Relaxed structures: VB2

In VB2, every B atom was replaced by C or Al. Each began in the structure of VB2, and the atoms and the lattice relaxed within its symmetry.

VB2 (P6/mmm), relaxed in revPBE (GPAW):
{"group": "P6/mmm", "cell": {"a": 3.011, "c": 3.055}, "sites": [["B", "2d", "1/3", "2/3", 0.5], ["V", "1a", 0, 0, 0]]}

VAl2 (P6/mmm), relaxed in PBE (VASP):
{"group": "P6/mmm", "cell": {"a": 4.379, "c": 2.672}, "sites": [["Al", "2d", "1/3", "2/3", 0.5], ["V", "1a", 0, 0, 0]]}

VAl2 (P6/mmm), relaxed in revPBE (GPAW):
{"group": "P6/mmm", "cell": {"a": 4.408, "c": 2.688}, "sites": [["Al", "2d", "1/3", "2/3", 0.5], ["V", "1a", 0, 0, 0]]}
